Relaxed structures: Sc2Rh4Pt2B

Films of Sc2Rh4Pt2B with (101) faces were cut to different thicknesses. Each has the bulk's composition, and bare surfaces. Indices refer to the conventional cell of the ordered crystal (I4/mmm). On the cubic axes of the simpler crystal in which Rh and Pt aren't told apart, (101) is of the type {111}. The in-plane lattice was held at the bulk's, and all atoms relaxed.

The (101) surface of Sc2Rh4Pt2B (I4/mmm), 4.6 Å film, relaxed in r2SCAN:
9
Lattice="5.6646 0.0001 0 -2.8068 4.9204 0 0 0 15.4014" pbc="T T F"
Pt 1.28 2.547 6.51
Sc 5.601 0.037 6.606
Rh -1.433 2.585 6.552
Rh -0.098 4.884 6.552
B 2.807 1.66 7.701
Rh 1.382 0.735 8.849
Sc 0.013 3.283 8.795
Rh 2.904 3.356 8.849
Pt 4.334 0.773 8.891

The (101) surface of Sc2Rh4Pt2B (I4/mmm), 4.6 Å film, relaxed in PBEsol:
9
Lattice="5.6318 0 0 -2.7906 4.8918 0 0 0 15.4014" pbc="T T F"
Pt 1.275 2.531 6.536
Sc 5.578 0.031 6.575
Rh -1.4 2.561 6.572
Rh -0.077 4.839 6.572
B 2.791 1.65 7.701
Rh 1.349 0.739 8.829
Sc 0.003 3.269 8.826
Rh 2.867 3.354 8.829
Pt 4.306 0.77 8.865

The (101) surface of Sc2Rh4Pt2B (I4/mmm), 9.2 Å film, relaxed in r2SCAN:
18
Lattice="5.6646 0.0001 0 -2.8068 4.9204 0 0 0 20.0064" pbc="T T F"
Rh -1.459 2.572 6.531
Pt 1.234 2.574 6.532
Rh -0.099 4.913 6.531
Sc 5.6 0.037 6.576
B 2.739 1.699 7.644
Sc -0.041 3.314 8.794
Rh 1.331 0.811 8.901
Pt 4.235 0.831 8.873
Rh 2.813 3.362 8.901
Rh -0.057 1.618 11.106
Pt -1.479 4.149 11.133
Rh 1.424 4.169 11.106
Sc 2.797 1.666 11.213
B 0.017 3.28 12.362
Sc 5.627 0.022 13.431
Rh 2.855 0.067 13.475
Pt 1.522 2.406 13.475
Rh 4.214 2.408 13.475

The (101) surface of Sc2Rh4Pt2B (I4/mmm), 9.2 Å film, relaxed in PBEsol:
18
Lattice="5.6318 0 0 -2.7906 4.8918 0 0 0 20.0064" pbc="T T F"
Sc 5.57 0.036 6.572
Rh -1.428 2.552 6.567
Pt 1.239 2.551 6.558
Rh -0.083 4.868 6.567
B 2.735 1.683 7.667
Sc -0.035 3.292 8.814
Rh 1.321 0.804 8.906
Pt 4.221 0.819 8.885
Rh 2.797 3.346 8.906
Rh -0.058 1.604 11.1
Pt -1.481 4.131 11.122
Rh 1.419 4.147 11.1
Sc 2.775 1.659 11.193
B 0.005 3.268 12.339
Sc 5.592 0.023 13.434
Rh 2.823 0.083 13.439
Pt 1.5 2.4 13.448
Rh 4.168 2.399 13.439

The (101) surface of Sc2Rh4Pt2B (I4/mmm), 13.8 Å film, relaxed in r2SCAN:
27
Lattice="5.6646 0.0001 0 -2.8068 4.9204 0 0 0 24.6115" pbc="T T F"
Rh -1.435 2.559 6.53
Pt 1.255 2.561 6.53
Rh -0.076 4.899 6.53
Sc 5.611 0.031 6.555
B 2.767 1.683 7.642
Sc -0.035 3.31 8.802
Rh 1.334 0.807 8.878
Pt 4.248 0.823 8.889
Rh 2.818 3.362 8.878
Rh -0.05 1.636 11.11
Pt -1.518 4.172 11.122
Rh 1.412 4.154 11.11
Sc 2.783 1.674 11.159
B -0.051 3.32 12.306
Sc 5.587 0.045 13.453
Rh 2.755 0.083 13.502
Pt 1.416 2.468 13.489
Rh 4.151 2.486 13.502
Rh 1.37 0.913 15.734
Pt 4.121 0.897 15.723
Rh 2.744 3.278 15.734
Sc -0.067 3.329 15.81
B 5.603 0.036 16.969
Rh -0.025 1.741 18.081
Sc 2.759 1.688 18.057
Pt -1.357 4.079 18.081
Rh 1.333 4.08 18.081

The (101) surface of Sc2Rh4Pt2B (I4/mmm), 13.8 Å film, relaxed in PBEsol:
27
Lattice="5.6318 0 0 -2.7906 4.8918 0 0 0 24.6115" pbc="T T F"
Sc 5.582 0.029 6.571
Rh -1.409 2.541 6.574
Pt 1.258 2.541 6.563
Rh -0.064 4.857 6.574
B 2.757 1.669 7.677
Sc -0.03 3.289 8.829
Rh 1.324 0.801 8.898
Pt 4.232 0.813 8.91
Rh 2.801 3.344 8.898
Rh -0.051 1.624 11.118
Pt -1.51 4.148 11.124
Rh 1.406 4.131 11.118
Sc 2.766 1.664 11.162
B -0.051 3.3 12.306
Sc 5.555 0.045 13.449
Rh 2.74 0.085 13.493
Pt 1.409 2.453 13.487
Rh 4.125 2.47 13.493
Rh 1.365 0.908 15.713
Pt 4.089 0.896 15.702
Rh 2.729 3.257 15.713
Sc -0.071 3.312 15.782
B 5.564 0.04 16.935
Rh -0.037 1.744 18.037
Sc 2.739 1.68 18.04
Pt -1.359 4.06 18.048
Rh 1.308 4.06 18.037

The (101) surface of Sc2Rh4Pt2B (I4/mmm), 18.4 Å film, relaxed in r2SCAN:
36
Lattice="5.6646 0.0001 0 -2.8068 4.9204 0 0 0 29.2166" pbc="T T F"
Sc 5.607 0.034 6.542
Rh -1.439 2.564 6.519
Pt 1.254 2.562 6.516
Rh -0.083 4.9 6.519
B 2.764 1.685 7.63
Sc -0.033 3.309 8.792
Rh 1.335 0.806 8.866
Pt 4.249 0.822 8.873
Rh 2.819 3.361 8.866
Rh -0.044 1.632 11.096
Sc 2.784 1.673 11.147
Pt -1.509 4.167 11.111
Rh 1.419 4.15 11.096
B -0.039 3.313 12.297
Sc 5.588 0.044 13.451
Rh 2.759 0.086 13.479
Pt 1.416 2.468 13.5
Rh 4.151 2.481 13.479
Rh 1.361 0.898 15.738
Pt 4.096 0.911 15.716
Rh 2.752 3.293 15.738
Sc -0.077 3.335 15.765
B 5.551 0.066 16.92
Rh -0.109 1.747 18.12
Sc 2.728 1.706 18.07
Pt -1.451 4.133 18.106
Rh 1.286 4.149 18.12
Pt 1.263 2.557 20.343
Rh 2.692 0.018 20.351
Sc 5.545 0.07 20.424
Rh 4.176 2.573 20.351
B 2.747 1.695 21.587
Rh 1.286 0.815 22.697
Pt 4.258 0.817 22.7
Sc -0.095 3.345 22.675
Rh 2.788 3.399 22.697

The (101) surface of Sc2Rh4Pt2B (I4/mmm), 18.4 Å film, relaxed in PBEsol:
36
Lattice="5.6318 0 0 -2.7906 4.8918 0 0 0 29.2166" pbc="T T F"
Sc 5.574 0.034 6.57
Rh -1.418 2.549 6.577
Pt 1.251 2.544 6.561
Rh -0.075 4.86 6.577
B 2.75 1.674 7.677
Sc -0.033 3.29 8.831
Rh 1.32 0.803 8.9
Pt 4.228 0.815 8.907
Rh 2.798 3.347 8.9
Rh -0.048 1.62 11.117
Pt -1.504 4.145 11.125
Rh 1.41 4.13 11.117
Sc 2.765 1.665 11.164
B -0.041 3.295 12.31
Sc 5.556 0.044 13.459
Rh 2.743 0.088 13.486
Pt 1.409 2.452 13.508
Rh 4.124 2.466 13.486
Rh 1.356 0.893 15.731
Pt 4.07 0.907 15.709
Rh 2.737 3.272 15.731
Sc -0.076 3.315 15.757
B 5.521 0.064 16.906
Rh -0.104 1.739 18.1
Sc 2.714 1.695 18.053
Pt -1.439 4.107 18.091
Rh 1.279 4.121 18.1
Rh 2.682 0.012 20.317
Pt 1.252 2.544 20.309
Rh 4.159 2.556 20.317
Sc 5.512 0.069 20.385
B 2.73 1.685 21.54
Rh 1.266 0.811 22.64
Sc -0.094 3.326 22.647
Rh 2.764 3.391 22.64
Pt 4.228 0.815 22.655
